NaAg4Sn2 (R-3m)

This crystal was modelled from NaAg4Sb2 (R-3m; itself made from NaCu4Sb2 by substitution) by replacing Sb by Sn.

Method
The geometry is from PBEsol (VASP, 450 eV cutoff) under symmetry constraints. Values from the machine-learned potential SevenNet-0 follow a separate relaxation.

Computing times, on virtual CPUs of a shared server
Method | k-points | One run
PBEsol (VASP) | 9×9×9 | 3.8 min on 1 CPU
r2SCAN+rVV10 (VASP) | 9×9×9 | 4.6 min on 4 CPUs
SevenNet-0 | n/a | under 1 s on 1 CPU
One run is the wall time to compute the 7-atom cell from scratch, at fixed geometry with those k-points, plus any analysis of its bands, orbitals and charges, which differs between methods.

A machine-learned potential finds that this structure, once disturbed, distorts and gains at least 27 meV per atom. The density of states is a broadened average over interpolated bands, and can be 20% or more from the value at the Fermi level itself.

Structure
data_NaAg4Sn2
_symmetry_space_group_name_H-M 'R-3m'
_symmetry_Int_Tables_number 166
_cell_length_a 4.624
_cell_length_b 4.624
_cell_length_c 24.298
_cell_angle_alpha 90
_cell_angle_beta 90
_cell_angle_gamma 120
loop_
_atom_site_label
_atom_site_fract_x
_atom_site_fract_y
_atom_site_fract_z
Na1 0 0 0
Ag1 0 0 0.1413
Ag2 0 0 0.4415
Sn1 0 0 0.2588

Properties
Method | Formation energy (eV/atom) | Volume per atom (Å³) | Density of states at E_F (states/eV per atom)
PBEsol | −0.028 | 21.43 | 0.39
SevenNet-0 | −0.088 | 22.03 | n/a

It has no band gap in PBEsol, and the states at the Fermi level are mainly Sn p and Ag d.

Stability
At 0 K, SevenNet-0 finds almost no stiffness against one strain.